Relaxed structures: La2S3

Films of La2S3 with (010) faces were cut to different thicknesses. Each has the bulk's composition, and bare surfaces. The in-plane lattice was held at the bulk's, and all atoms relaxed.

La2S3 (C2/m), relaxed in HSE06:
{"group": "C2/m", "cell": {"a": 7.375, "b": 12.711, "c": 7.156, "beta": 109.56}, "sites": [["La", "2a", 0, 0, 0], ["La", "2d", 0, 0.5, 0.5], ["La", "4g", 0, 0.3291, 0], ["S", "4i", 0.2186, 0.5, 0.2291], ["S", "8j", 0.2476, 0.3437, 0.7707]]}

The (010) surface of La2S3 (C2/m), 6.3 Å film, relaxed in HSE06:
10
Lattice="7.1552 -0.0042 0 -2.4657 6.9509 0 0 0 17.3191" pbc="T T F"
La 0 0 6.63
S 4.944 1.599 6.719
S -0.254 5.348 6.719
La 3.578 -0.002 8.66
S 1.062 1.553 8.66
La -1.233 3.475 8.66
S 3.627 5.394 8.66
S 4.944 1.599 10.6
S -0.254 5.348 10.6
La 0 0 10.689

The (010) surface of La2S3 (C2/m), 6.3 Å film, relaxed in PBEsol:
10
Lattice="7.0579 -0.0006 0 -2.4287 6.8837 0 0 0 17.3191" pbc="T T F"
La 0 0 6.625
S 4.869 1.592 6.738
S -0.24 5.291 6.738
La 3.529 0 8.66
S 1.04 1.53 8.66
La -1.214 3.442 8.66
S 3.589 5.353 8.66
S 4.869 1.592 10.581
S -0.24 5.291 10.581
La 0 0 10.694

The (010) surface of La2S3 (C2/m), 6.3 Å film, relaxed in r2SCAN:
10
Lattice="7.1569 -0.0049 0 -2.467 6.967 0 0 0 17.3191" pbc="T T F"
La 0 0 6.612
S 4.942 1.604 6.712
S -0.252 5.358 6.712
La 3.578 -0.002 8.66
S 1.063 1.556 8.66
La -1.234 3.484 8.66
S 3.627 5.406 8.66
S 4.942 1.604 10.607
S -0.252 5.358 10.607
La 0 0 10.708

The (010) surface of La2S3 (C2/m), 12.6 Å film, relaxed in HSE06:
20
Lattice="7.1552 -0.0042 0 -2.4657 6.9509 0 0 0 23.6098" pbc="T T F"
La 0 0 6.653
S 4.887 1.554 6.705
S -0.197 5.393 6.705
La -1.233 3.475 8.486
S 1.078 1.549 8.616
S 3.611 5.397 8.616
La 3.578 -0.002 8.672
S 4.941 1.763 10.611
S -0.251 5.184 10.611
La 0 0 10.872
La -1.233 3.475 12.738
S 0.982 1.709 12.999
S 3.708 5.238 12.999
La 2.345 3.473 14.938
S 4.844 1.922 14.993
S -0.154 5.025 14.993
La 0 0 15.123
S 1.036 1.917 16.905
S 3.654 5.03 16.905
La -1.233 3.475 16.957

The (010) surface of La2S3 (C2/m), 12.6 Å film, relaxed in PBEsol:
20
Lattice="7.0579 -0.0006 0 -2.4287 6.8837 0 0 0 23.6098" pbc="T T F"
La 0 0 6.668
S 4.81 1.541 6.759
S -0.181 5.343 6.759
La -1.214 3.442 8.522
S 1.058 1.533 8.637
S 3.572 5.35 8.637
La 3.529 0 8.719
S 4.863 1.756 10.629
S -0.234 5.127 10.629
La 0 0 10.874
La -1.214 3.442 12.736
S 0.98 1.685 12.981
S 3.649 5.198 12.981
La 2.315 3.442 14.891
S 4.786 1.908 14.973
S -0.157 4.975 14.973
La 0 0 15.088
S 1.034 1.901 16.851
La -1.214 3.442 16.942
S 3.595 4.982 16.851

The (010) surface of La2S3 (C2/m), 12.6 Å film, relaxed in r2SCAN:
20
Lattice="7.1569 -0.0049 0 -2.467 6.967 0 0 0 23.6098" pbc="T T F"
La 0 0 6.621
S 4.885 1.56 6.693
S -0.195 5.402 6.693
La -1.234 3.484 8.483
S 1.078 1.555 8.602
S 3.612 5.407 8.602
La 3.578 -0.002 8.67
S 4.933 1.767 10.615
S -0.243 5.195 10.615
La 0 0 10.865
La -1.234 3.484 12.744
S 0.991 1.712 12.995
S 3.699 5.25 12.995
La 2.345 3.481 14.94
S 4.846 1.924 15.007
S -0.156 5.038 15.007
La 0 0 15.127
S 1.039 1.918 16.917
S 3.651 5.044 16.917
La -1.234 3.484 16.989

The (010) surface of La2S3 (C2/m), 18.9 Å film, relaxed in HSE06:
30
Lattice="7.1552 -0.0042 0 -2.4657 6.9509 0 0 0 29.9004" pbc="T T F"
La 0 0 6.614
S 4.889 1.554 6.672
S -0.199 5.392 6.672
La -1.233 3.475 8.463
La 3.578 -0.002 8.642
S 1.078 1.549 8.582
S 3.612 5.398 8.582
S 4.95 1.755 10.576
S -0.261 5.192 10.576
La 0 0 10.811
La -1.233 3.475 12.756
S 1.028 1.745 12.959
S 3.662 5.202 12.959
La 0 0 14.95
S 4.82 1.957 14.95
La 2.345 3.473 14.95
S -0.131 4.989 14.95
S 1.028 1.745 16.942
S 3.662 5.202 16.942
La -1.233 3.475 17.144
La 0 0 19.089
S 4.95 1.755 19.324
S -0.261 5.192 19.324
La 3.578 -0.002 21.258
S 1.078 1.549 21.318
S 3.612 5.398 21.318
La -1.233 3.475 21.437
S 4.889 1.554 23.228
S -0.199 5.392 23.228
La 0 0 23.287

The (010) surface of La2S3 (C2/m), 18.9 Å film, relaxed in PBEsol:
30
Lattice="7.0579 -0.0006 0 -2.4287 6.8837 0 0 0 29.9004" pbc="T T F"
La 0 0 6.662
S 4.811 1.541 6.757
S -0.182 5.342 6.757
La -1.214 3.442 8.527
S 1.057 1.533 8.637
S 3.573 5.351 8.637
La 3.529 0 8.72
S 4.873 1.748 10.624
S -0.244 5.135 10.624
La 0 0 10.852
La -1.214 3.442 12.773
S 1.028 1.727 12.973
S 3.601 5.156 12.973
La 0 0 14.95
S 4.761 1.933 14.95
La 2.315 3.442 14.95
S -0.131 4.95 14.95
S 1.028 1.727 16.928
S 3.601 5.156 16.928
La -1.214 3.442 17.127
La 0 0 19.049
S 4.873 1.748 19.277
S -0.244 5.135 19.277
La 3.529 0 21.181
S 1.057 1.533 21.264
S 3.573 5.351 21.264
La -1.214 3.442 21.373
S 4.811 1.541 23.144
S -0.182 5.342 23.144
La 0 0 23.238

The (010) surface of La2S3 (C2/m), 18.9 Å film, relaxed in r2SCAN:
30
Lattice="7.1569 -0.0049 0 -2.467 6.967 0 0 0 29.9004" pbc="T T F"
La 0 0 6.575
S 4.887 1.56 6.652
S -0.197 5.402 6.652
La -1.234 3.484 8.451
La 3.578 -0.002 8.632
S 1.077 1.554 8.562
S 3.613 5.408 8.562
S 4.942 1.759 10.572
S -0.253 5.203 10.572
La 0 0 10.801
La -1.234 3.484 12.749
S 1.035 1.747 12.949
S 3.655 5.215 12.949
La 0 0 14.95
S 4.822 1.954 14.95
La 2.345 3.481 14.95
S -0.132 5.008 14.95
S 1.035 1.747 16.951
S 3.655 5.215 16.951
La -1.234 3.484 17.152
La 0 0 19.1
S 4.942 1.759 19.329
S -0.253 5.203 19.329
La 3.578 -0.002 21.268
S 1.077 1.554 21.339
S 3.613 5.408 21.339
La -1.234 3.484 21.45
S 4.887 1.56 23.248
S -0.197 5.402 23.248
La 0 0 23.325
